Relaxed structures: K2SnCl6

Biaxial strain was applied to K2SnCl6 in the (001) plane. Positive strain is tensile. The atoms and the rest of the lattice relaxed, so that the only stress is the imposed one.

K2SnCl6 (Fm-3m), unstable to distortion according to a learned potential, relaxed in PBE (VASP):
{"group": "Fm-3m", "cell": {"a": 10.236}, "sites": [["Cl", "24e", 0, 0, 0.241], ["K", "8c", 0.25, 0.25, 0.25], ["Sn", "4a", 0, 0, 0]]}

K2SnCl6 (Fm-3m), +0.75% biaxial strain in the (001) plane, relaxed in PBE (VASP):
{"group": "I4/mmm", "cell": {"a": 7.292, "c": 10.157}, "sites": [["Cl", "4e", 0, 0, 0.2425], ["Cl", "8h", 0.2395, 0.2395, 0], ["K", "4d", 0, 0.5, 0.25], ["Sn", "2a", 0, 0, 0]]}

K2SnCl6 (Fm-3m), +1.5% biaxial strain in the (001) plane, relaxed in PBE (VASP):
{"group": "I4/mmm", "cell": {"a": 7.347, "c": 10.078}, "sites": [["Cl", "4e", 0, 0, 0.2441], ["Cl", "8h", 0.2381, 0.2381, 0], ["K", "4d", 0, 0.5, 0.25], ["Sn", "2a", 0, 0, 0]]}

K2SnCl6 (Fm-3m), +2.25% biaxial strain in the (001) plane, relaxed in PBE (VASP):
{"group": "I4/mmm", "cell": {"a": 7.401, "c": 9.998}, "sites": [["Cl", "4e", 0, 0, 0.2457], ["Cl", "8h", 0.2366, 0.2366, 0], ["K", "4d", 0, 0.5, 0.25], ["Sn", "2a", 0, 0, 0]]}

K2SnCl6 (Fm-3m), +2.25% biaxial strain in the (001) plane, other dimensions held, relaxed in PBE (VASP):
{"group": "I4/mmm", "cell": {"a": 7.401, "c": 10.236}, "sites": [["Cl", "4e", 0, 0, 0.2409], ["Cl", "8h", 0.2365, 0.2365, 0], ["K", "4d", 0, 0.5, 0.25], ["Sn", "2a", 0, 0, 0]]}
